Relaxed structures: Mn4SnO8

One point defect at a time was put into Mn4SnO8: O vacancy (site 3 of 3); Mn vacancy (4-fold site). The perfect cell has 26 atoms. Its lattice was held, and the atoms relaxed.

Mn4SnO8 (C2/m), spin-polarized, not the ground state, relaxed in r2SCAN:
{"group": "C2/m", "cell": {"a": 10.129, "b": 5.631, "c": 5.527, "beta": 91.67}, "sites": [["Mn", "4g", 0, 0.2573, 0], ["Mn", "4i", 0.2168, 0.5, 0.5569], ["O", "4i", 0.0852, 0, 0.8351], ["O", "4i", 0.089, 0.5, 0.8387], ["O", "8j", 0.1426, 0.2331, 0.3749], ["Sn", "2c", 0, 0, 0.5]]}

Mn4SnO8 (C2/m), spin-polarized, not the ground state, relaxed in PBEsol:
{"group": "C2/m", "cell": {"a": 10.102, "b": 5.602, "c": 5.488, "beta": 92.18}, "sites": [["Mn", "4g", 0, 0.2571, 0], ["Mn", "4i", 0.2165, 0.5, 0.5587], ["O", "4i", 0.0872, 0, 0.8394], ["O", "4i", 0.0889, 0.5, 0.8385], ["O", "8j", 0.143, 0.2346, 0.3713], ["Sn", "2c", 0, 0, 0.5]]}

A neutral O vacancy (site 3 of 3) in Mn4SnO8 (C2/m), 26-atom cell, spin-polarized, not the ground state, relaxed in r2SCAN:
25
Lattice="0 -5.6308 0 -4.8349 -2.8154 -1.5076 2.9821 0 -10.644" pbc="T T T"
O -1.277 -2.842 -11.08
O -1.256 -5.654 -11.035
Mn 2.773 -1.452 -10.566
Sn -2.476 -8.201 -9.41
Mn -0.291 -5.354 -9.397
O 1.156 -4.192 -9.104
O 1.017 -1.112 -9.075
O -1.416 -4.119 -8.442
Mn 0.11 -2.646 -8.243
Mn -3.173 -4.299 -6.893
O 0.93 -5.667 -6.425
O 0.897 -2.858 -6.415
O -2.694 -5.678 -5.706
O -2.764 -2.86 -5.675
Mn 1.35 -4.23 -5.227
Mn -1.919 -5.722 -3.81
O -0.429 -4.402 -3.76
O -0.481 -1.404 -3.726
O -2.94 -7.215 -3.073
O -2.891 -4.218 -3.082
Mn -1.459 -2.899 -3.005
Sn 0.728 -0.134 -2.644
O -0.64 -5.659 -1.149
O -0.701 -2.83 -1.106
Mn -0.001 -4.21 -0.04

A neutral O vacancy (site 3 of 3) in Mn4SnO8 (C2/m), 26-atom cell, spin-polarized, not the ground state, relaxed in PBEsol:
25
Lattice="0 -5.6015 0 -4.8155 -2.8008 -1.5246 2.9134 0 -10.5827" pbc="T T T"
O -1.319 -5.626 -10.967
O -1.331 -2.826 -11.037
Mn 2.652 -1.44 -10.458
Sn -2.43 -7.994 -9.328
Mn -0.363 -5.376 -9.291
O 1.07 -4.172 -9.054
O 0.947 -1.149 -9.043
O -1.442 -4.075 -8.338
Mn 0.062 -2.641 -8.23
Mn -3.15 -4.264 -6.933
O 0.889 -5.626 -6.406
O 0.874 -2.839 -6.424
O -2.718 -5.638 -5.719
O -2.766 -2.838 -5.702
Mn 1.274 -4.201 -5.193
Mn -1.925 -5.713 -3.838
O -0.431 -4.386 -3.777
O -0.501 -1.425 -3.742
O -2.943 -7.187 -3.062
O -2.872 -4.226 -3.082
Mn -1.461 -2.903 -2.983
Sn 0.713 -0.174 -2.635
Mn -4.774 -6.985 -1.583
O -0.651 -5.631 -1.126
O -0.692 -2.808 -1.1

A neutral Mn vacancy (4-fold site) in Mn4SnO8 (C2/m), 26-atom cell, spin-polarized, not the ground state, relaxed in r2SCAN:
25
Lattice="0 -5.6308 0 -4.8349 -2.8154 -1.5076 2.9821 0 -10.644" pbc="T T T"
O -1.565 -3.082 -10.865
O -1.616 -5.692 -10.692
Mn -0.954 -5.566 -9.097
O 0.433 -4.314 -8.917
O 0.431 -1.236 -8.92
O -1.976 -7.073 -8.272
O -1.967 -4.132 -8.243
Sn 1.825 -5.566 -8.115
Mn -0.422 -2.771 -8.097
O 0.693 -5.603 -6.308
O 0.626 -2.792 -6.259
O -2.479 -5.607 -5.893
O -2.545 -2.788 -5.844
Mn 1.491 -4.169 -5.322
Mn 1.491 -1.416 -5.322
Mn -1.431 -5.586 -4.054
Sn -3.678 -2.75 -4.036
O 0.123 -4.258 -3.879
O 0.114 -1.316 -3.908
O -2.286 -7.129 -3.235
O -2.284 -4.051 -3.232
Mn -0.899 -2.751 -3.055
O -0.236 -2.876 -1.459
O -0.287 -5.898 -1.286
Mn 0 -1.563 0

A neutral Mn vacancy (4-fold site) in Mn4SnO8 (C2/m), 26-atom cell, spin-polarized, not the ground state, relaxed in PBEsol:
25
Lattice="0 -5.6015 0 -4.8155 -2.8008 -1.5246 2.9134 0 -10.5827" pbc="T T T"
O -1.554 -3.092 -10.853
O -1.658 -5.677 -10.664
Mn -0.958 -5.533 -9.082
O 0.423 -4.271 -8.898
O 0.42 -1.237 -8.895
O -1.962 -7.032 -8.236
O -1.953 -4.104 -8.207
Sn 1.817 -5.527 -8.078
Mn -0.43 -2.755 -8.073
O 0.667 -5.569 -6.28
O 0.614 -2.773 -6.253
O -2.516 -5.574 -5.854
O -2.569 -2.768 -5.828
Mn 1.457 -4.145 -5.291
Mn 1.457 -1.401 -5.291
Mn -1.472 -5.556 -4.034
Sn -3.719 -2.726 -4.03
O 0.06 -4.231 -3.871
O 0.051 -1.304 -3.9
O -2.325 -7.072 -3.209
O -2.322 -4.038 -3.213
Mn -0.944 -2.732 -3.026
O -0.244 -2.876 -1.444
O -0.348 -5.893 -1.254
Mn 0 -1.581 0
